Relaxed structures: ZrRhCuSi2

One point defect at a time was put into ZrRhCuSi2: Cu vacancy; Zr-on-Cu antisite; Zr-on-Rh antisite. The perfect cell has 25 atoms. Its lattice was held, and the atoms relaxed.

A neutral Cu vacancy in ZrRhCuSi2 (I-4m2), 25-atom cell, relaxed in r2SCAN:
{"group": "I-4", "cell": {"a": 8.44, "c": 10.332}, "sites": [["Cu", "8g", 0.106, 0.7988, 0.2464], ["Rh", "2c", 0, 0.5, 0.25], ["Rh", "8g", 0.1009, 0.8064, 0.7515], ["Si", "4e", 0, 0, 0.3885], ["Si", "8g", 0.0916, 0.32, 0.8781], ["Si", "8g", 0.0989, 0.3003, 0.1066], ["Zr", "2a", 0, 0, 0], ["Zr", "8g", 0.1027, 0.2984, 0.4986]]}

A neutral Cu vacancy in ZrRhCuSi2 (I-4m2), 25-atom cell, relaxed in PBEsol:
{"group": "I-4", "cell": {"a": 8.379, "c": 10.329}, "sites": [["Cu", "8g", 0.1065, 0.7987, 0.2452], ["Rh", "2c", 0, 0.5, 0.25], ["Rh", "8g", 0.101, 0.8069, 0.7519], ["Si", "4e", 0, 0, 0.3887], ["Si", "8g", 0.09, 0.3239, 0.8771], ["Si", "8g", 0.0989, 0.3007, 0.1056], ["Zr", "2a", 0, 0, 0], ["Zr", "8g", 0.1032, 0.2972, 0.4979]]}

A neutral Zr-on-Cu antisite in ZrRhCuSi2 (I-4m2), 25-atom cell, relaxed in r2SCAN:
{"group": "I-4", "cell": {"a": 8.44, "c": 10.332}, "sites": [["Cu", "8g", 0.1013, 0.8024, 0.7546], ["Rh", "2d", 0, 0.5, 0.75], ["Rh", "8g", 0.1003, 0.8007, 0.2479], ["Si", "4e", 0, 0, 0.1098], ["Si", "8g", 0.099, 0.2984, 0.6185], ["Si", "8g", 0.1083, 0.2825, 0.3992], ["Zr", "2b", 0, 0, 0.5], ["Zr", "2c", 0, 0.5, 0.25], ["Zr", "8g", 0.0954, 0.3033, 0.9967]]}

A neutral Zr-on-Cu antisite in ZrRhCuSi2 (I-4m2), 25-atom cell, relaxed in PBEsol:
{"group": "I-4", "cell": {"a": 8.379, "c": 10.329}, "sites": [["Cu", "8g", 0.1014, 0.8017, 0.2559], ["Rh", "2c", 0, 0.5, 0.25], ["Rh", "8g", 0.1002, 0.8011, 0.7482], ["Si", "4e", 0, 0, 0.3907], ["Si", "8g", 0.098, 0.2983, 0.1173], ["Si", "8g", 0.1089, 0.2819, 0.8985], ["Zr", "2a", 0, 0, 0], ["Zr", "2d", 0, 0.5, 0.75], ["Zr", "8g", 0.0955, 0.3036, 0.4975]]}

A neutral Zr-on-Rh antisite in ZrRhCuSi2 (I-4m2), 25-atom cell, relaxed in r2SCAN:
{"group": "I-4", "cell": {"a": 8.44, "c": 10.332}, "sites": [["Cu", "2a", 0, 0, 0], ["Cu", "8g", 0.1028, 0.3034, 0.5069], ["Rh", "8g", 0.11, 0.3089, 0.9985], ["Si", "4f", 0, 0.5, 0.6406], ["Si", "8g", 0.0969, 0.7964, 0.1268], ["Si", "8g", 0.1036, 0.7889, 0.3457], ["Zr", "2b", 0, 0, 0.5], ["Zr", "2c", 0, 0.5, 0.25], ["Zr", "8g", 0.0937, 0.8019, 0.7521]]}

A neutral Zr-on-Rh antisite in ZrRhCuSi2 (I-4m2), 25-atom cell, relaxed in PBEsol:
{"group": "I-4", "cell": {"a": 8.379, "c": 10.329}, "sites": [["Cu", "2a", 0, 0, 0], ["Cu", "8g", 0.1026, 0.3031, 0.5067], ["Rh", "8g", 0.1097, 0.3085, 0.9982], ["Si", "4f", 0, 0.5, 0.6409], ["Si", "8g", 0.0968, 0.7964, 0.1276], ["Si", "8g", 0.1035, 0.7889, 0.346], ["Zr", "2b", 0, 0, 0.5], ["Zr", "2c", 0, 0.5, 0.25], ["Zr", "8g", 0.0943, 0.8022, 0.7517]]}
